Relaxed structures: Ta2CN

In Ta2CN, every Ta atom was replaced by V or Nb. Each began in the structure of Ta2CN, and the atoms and the lattice relaxed within its symmetry.

Ta2CN (Amm2), relaxed in r2SCAN (our DFT code):
{"group": "Amm2", "cell": {"a": 5.871, "b": 9.134, "c": 5.263}, "sites": [["C", "2a", 0, 0, 0.6117], ["C", "4e", 0.5, 0.1967, 0.1972], ["N", "2b", 0.5, 0, 0.6059], ["N", "4d", 0, 0.1962, 0.1936], ["Ta", "2a", 0, 0, 0.0076], ["Ta", "2b", 0.5, 0, 0.9945], ["Ta", "8f", 0.2514, 0.1666, 0.4997]]}

Ta2CN (Amm2), relaxed in PBEsol (our DFT code):
{"group": "Amm2", "cell": {"a": 5.847, "b": 9.088, "c": 5.232}, "sites": [["C", "2a", 0, 0, 0.6105], ["C", "4e", 0.5, 0.1977, 0.1975], ["N", "2b", 0.5, 0, 0.6041], ["N", "4d", 0, 0.1969, 0.1949], ["Ta", "2a", 0, 0, 0.0078], ["Ta", "2b", 0.5, 0, 0.9946], ["Ta", "8f", 0.2511, 0.1666, 0.4996]]}

Ta2CN (Amm2), relaxed in vdW-DF-cx (VASP):
{"group": "Amm2", "cell": {"a": 5.867, "b": 9.118, "c": 5.249}, "sites": [["C", "2a", 0, 0, 0.6106], ["C", "4e", 0.5, 0.1977, 0.1974], ["N", "2b", 0.5, 0, 0.6041], ["N", "4d", 0, 0.197, 0.1949], ["Ta", "2a", 0, 0, 0.0078], ["Ta", "2b", 0.5, 0, 0.9947], ["Ta", "8f", 0.2511, 0.1666, 0.4996]]}

Ta2CN (Amm2), relaxed in SOGGA (VASP):
{"group": "Amm2", "cell": {"a": 5.845, "b": 9.071, "c": 5.222}, "sites": [["C", "2a", 0, 0, 0.6098], ["C", "4e", 0.5, 0.1982, 0.1978], ["N", "2b", 0.5, 0, 0.6033], ["N", "4d", 0, 0.1973, 0.1953], ["Ta", "2a", 0, 0, 0.008], ["Ta", "2b", 0.5, 0, 0.9946], ["Ta", "8f", 0.2511, 0.1666, 0.4995]]}

Ta2CN (Amm2), relaxed in r2SCAN+rVV10 (our DFT code):
{"group": "Amm2", "cell": {"a": 5.862, "b": 9.115, "c": 5.251}, "sites": [["C", "2a", 0, 0, 0.6114], ["C", "4e", 0.5, 0.1969, 0.1973], ["N", "2b", 0.5, 0, 0.6054], ["N", "4d", 0, 0.1964, 0.1939], ["Ta", "2a", 0, 0, 0.0076], ["Ta", "2b", 0.5, 0, 0.9944], ["Ta", "8f", 0.2514, 0.1666, 0.4997]]}

Ta2CN (Amm2), relaxed in HSE06 (our DFT code):
{"group": "Amm2", "cell": {"a": 5.862, "b": 9.104, "c": 5.247}, "sites": [["C", "2a", 0, 0, 0.6114], ["C", "4e", 0.5, 0.1967, 0.1974], ["N", "2b", 0.5, 0, 0.6055], ["N", "4d", 0, 0.1963, 0.1937], ["Ta", "2a", 0, 0, 0.0076], ["Ta", "2b", 0.5, 0, 0.9942], ["Ta", "8f", 0.2514, 0.1666, 0.4997]]}

V2CN (Amm2), relaxed in PBEsol (our DFT code):
{"group": "Amm2", "cell": {"a": 5.383, "b": 8.496, "c": 4.887}, "sites": [["C", "2a", 0, 0, 0.6215], ["C", "4e", 0.5, 0.1946, 0.192], ["N", "2b", 0.5, 0, 0.6054], ["N", "4d", 0, 0.1943, 0.1947], ["V", "2a", 0, 0, 0.0131], ["V", "2b", 0.5, 0, 0.9891], ["V", "8f", 0.25, 0.1665, 0.4994]]}

V2CN (Amm2), relaxed in vdW-DF-cx (VASP):
{"group": "Amm2", "cell": {"a": 5.399, "b": 8.523, "c": 4.901}, "sites": [["C", "2a", 0, 0, 0.6217], ["C", "4e", 0.5, 0.1945, 0.1919], ["N", "2b", 0.5, 0, 0.6054], ["N", "4d", 0, 0.1944, 0.1946], ["V", "2a", 0, 0, 0.0131], ["V", "2b", 0.5, 0, 0.9894], ["V", "8f", 0.25, 0.1665, 0.4994]]}

V2CN (Amm2), relaxed in SOGGA (VASP):
{"group": "Amm2", "cell": {"a": 5.38, "b": 8.475, "c": 4.874}, "sites": [["C", "2a", 0, 0, 0.6206], ["C", "4e", 0.5, 0.1951, 0.1925], ["N", "2b", 0.5, 0, 0.6047], ["N", "4d", 0, 0.1947, 0.195], ["V", "2a", 0, 0, 0.0131], ["V", "2b", 0.5, 0, 0.9892], ["V", "8f", 0.25, 0.1665, 0.4994]]}

V2CN (Amm2), relaxed in r2SCAN+rVV10 (our DFT code):
{"group": "Amm2", "cell": {"a": 5.404, "b": 8.536, "c": 4.911}, "sites": [["C", "2a", 0, 0, 0.6232], ["C", "4e", 0.5, 0.1935, 0.1915], ["N", "2b", 0.5, 0, 0.607], ["N", "4d", 0, 0.1937, 0.1935], ["V", "2a", 0, 0, 0.013], ["V", "2b", 0.5, 0, 0.9892], ["V", "8f", 0.2503, 0.1665, 0.4994]]}

V2CN (Amm2), relaxed in HSE06 (our DFT code):
{"group": "Amm2", "cell": {"a": 5.379, "b": 8.473, "c": 4.876}, "sites": [["C", "2a", 0, 0, 0.6233], ["C", "4e", 0.5, 0.1934, 0.1918], ["N", "2b", 0.5, 0, 0.607], ["N", "4d", 0, 0.1937, 0.1932], ["V", "2a", 0, 0, 0.0126], ["V", "2b", 0.5, 0, 0.9895], ["V", "8f", 0.2503, 0.1665, 0.4994]]}

Nb2CN (Amm2), relaxed in r2SCAN (our DFT code):
{"group": "Amm2", "cell": {"a": 5.879, "b": 9.171, "c": 5.279}, "sites": [["C", "2a", 0, 0, 0.6151], ["C", "4e", 0.5, 0.1963, 0.1955], ["N", "2b", 0.5, 0, 0.6049], ["N", "4d", 0, 0.196, 0.1944], ["Nb", "2a", 0, 0, 0.0092], ["Nb", "2b", 0.5, 0, 0.9931], ["Nb", "8f", 0.251, 0.1666, 0.4995]]}

Nb2CN (Amm2), relaxed in PBEsol (our DFT code):
{"group": "Amm2", "cell": {"a": 5.839, "b": 9.108, "c": 5.24}, "sites": [["C", "2a", 0, 0, 0.614], ["C", "4e", 0.5, 0.1972, 0.1956], ["N", "2b", 0.5, 0, 0.603], ["N", "4d", 0, 0.1967, 0.1957], ["Nb", "2a", 0, 0, 0.0095], ["Nb", "2b", 0.5, 0, 0.9932], ["Nb", "8f", 0.2507, 0.1665, 0.4994]]}

Nb2CN (Amm2), relaxed in SOGGA (VASP):
{"group": "Amm2", "cell": {"a": 5.832, "b": 9.074, "c": 5.219}, "sites": [["C", "2a", 0, 0, 0.613], ["C", "4e", 0.5, 0.1978, 0.1961], ["N", "2b", 0.5, 0, 0.6022], ["N", "4d", 0, 0.1972, 0.1961], ["Nb", "2a", 0, 0, 0.0096], ["Nb", "2b", 0.5, 0, 0.9932], ["Nb", "8f", 0.2506, 0.1665, 0.4994]]}

Nb2CN (Amm2), relaxed in r2SCAN+rVV10 (our DFT code):
{"group": "Amm2", "cell": {"a": 5.871, "b": 9.152, "c": 5.268}, "sites": [["C", "2a", 0, 0, 0.6148], ["C", "4e", 0.5, 0.1965, 0.1956], ["N", "2b", 0.5, 0, 0.6044], ["N", "4d", 0, 0.1963, 0.1947], ["Nb", "2a", 0, 0, 0.0092], ["Nb", "2b", 0.5, 0, 0.9931], ["Nb", "8f", 0.2509, 0.1665, 0.4995]]}

Nb2CN (Amm2), relaxed in HSE06 (our DFT code):
{"group": "Amm2", "cell": {"a": 5.855, "b": 9.104, "c": 5.244}, "sites": [["C", "2a", 0, 0, 0.6149], ["C", "4e", 0.5, 0.1963, 0.1958], ["N", "2b", 0.5, 0, 0.6046], ["N", "4d", 0, 0.196, 0.1943], ["Nb", "2a", 0, 0, 0.0091], ["Nb", "2b", 0.5, 0, 0.9929], ["Nb", "8f", 0.251, 0.1666, 0.4995]]}

V2CN (Amm2), held on the lattice of Ta2CN, relaxed in r2SCAN (our DFT code):
{"group": "Amm2", "cell": {"a": 5.871, "b": 9.134, "c": 5.263}, "sites": [["C", "2a", 0, 0, 0.6315], ["C", "4e", 0.5, 0.1892, 0.1884], ["N", "2b", 0.5, 0, 0.6199], ["N", "4d", 0, 0.187, 0.186], ["V", "2a", 0, 0, 0.0124], ["V", "2b", 0.5, 0, 0.9887], ["V", "8f", 0.2522, 0.1669, 0.4997]]}

V2CN (Amm2), held on the lattice of Ta2CN, relaxed in PBEsol (our DFT code):
{"group": "Amm2", "cell": {"a": 5.847, "b": 9.088, "c": 5.232}, "sites": [["C", "2a", 0, 0, 0.63], ["C", "4e", 0.5, 0.1905, 0.1884], ["N", "2b", 0.5, 0, 0.6177], ["N", "4d", 0, 0.1878, 0.1883], ["V", "2a", 0, 0, 0.0132], ["V", "2b", 0.5, 0, 0.9881], ["V", "8f", 0.2517, 0.1668, 0.4994]]}

V2CN (Amm2), held on the lattice of Ta2CN, relaxed in SOGGA (VASP):
{"group": "Amm2", "cell": {"a": 5.845, "b": 9.071, "c": 5.221}, "sites": [["C", "2a", 0, 0, 0.6291], ["C", "4e", 0.5, 0.191, 0.1888], ["N", "2b", 0.5, 0, 0.6168], ["N", "4d", 0, 0.1883, 0.1888], ["V", "2a", 0, 0, 0.0134], ["V", "2b", 0.5, 0, 0.988], ["V", "8f", 0.2516, 0.1668, 0.4994]]}

V2CN (Amm2), held on the lattice of Ta2CN, relaxed in r2SCAN+rVV10 (our DFT code):
{"group": "Amm2", "cell": {"a": 5.862, "b": 9.115, "c": 5.251}, "sites": [["C", "2a", 0, 0, 0.631], ["C", "4e", 0.5, 0.1895, 0.1885], ["N", "2b", 0.5, 0, 0.6193], ["N", "4d", 0, 0.1873, 0.1865], ["V", "2a", 0, 0, 0.0125], ["V", "2b", 0.5, 0, 0.9887], ["V", "8f", 0.2521, 0.1668, 0.4996]]}

V2CN (Amm2), held on the lattice of Ta2CN, relaxed in HSE06 (our DFT code):
{"group": "Amm2", "cell": {"a": 5.862, "b": 9.104, "c": 5.247}, "sites": [["C", "2a", 0, 0, 0.6321], ["C", "4e", 0.5, 0.189, 0.1887], ["N", "2b", 0.5, 0, 0.6201], ["N", "4d", 0, 0.1868, 0.185], ["V", "2a", 0, 0, 0.0122], ["V", "2b", 0.5, 0, 0.9888], ["V", "8f", 0.2526, 0.1668, 0.4999]]}
